Computed properties of Zr2Ir2GaAl (Amm2)

This crystal was built from Hf2Ir2GaAl (Amm2; itself made from HfIrAl by substitution) by replacing Hf by Zr.

Method
The geometry is from PBE (VASP, 450 eV cutoff) under symmetry constraints. Values from the machine-learned potential SevenNet-0 and r2SCAN (VASP) follow a separate relaxation.

Computing times, on virtual CPUs of a shared server
Method | k-points | One run
PBE (VASP) | 4×8×8 | 4.5 min on 2 CPUs
r2SCAN (VASP) | 4×8×8 | 3.6 min on 8 CPUs
SevenNet-0 | n/a | under 1 s on 1 CPU
One run is the wall time to compute the 12-atom cell from scratch, at fixed geometry with those k-points, plus any analysis of its bands, orbitals and charges, which differs between methods.

The density of states is a broadened average over interpolated bands, and can be 20% or more from the value at the Fermi level itself.

Structure
The crystal is orthorhombic (Amm2). Its primitive cell in POSCAR format:
Zr2Ir2GaAl
1.0
0 8.2218 0
4.631 0 2.6895
4.631 0 -2.6895
Al Ga Zr Ir
2 2 4 4
Direct
0.7528 0.0051 0.0051
0.2472 0.0051 0.0051
0.5 0.654 0.1732
0.5 0.1732 0.654
0.7098 0.665 0.665
0.8213 0.3291 0.3291
0.1787 0.3291 0.3291
0.2902 0.665 0.665
0.5 0.1699 0.1699
0 0.3378 0.832
0 0.832 0.3378
0 0.8346 0.8346

Properties
Property | PBE | SevenNet-0 | r2SCAN
Formation energy (eV/atom) | −0.790 | −0.804 | n/a
Volume per atom (Å³) | 17.07 | 17.21 | 16.83
Bulk modulus (GPa) | n/a | 160 | n/a
Density of states within 0.4 eV of E_F (states/eV per atom) | 0.72 | n/a | 0.63

It has no band gap in PBE, and the states at the Fermi level are mainly Zr d and Ir d.

Stability
At 0 K, SevenNet-0 finds no imaginary vibration in a supercell of 48 atoms.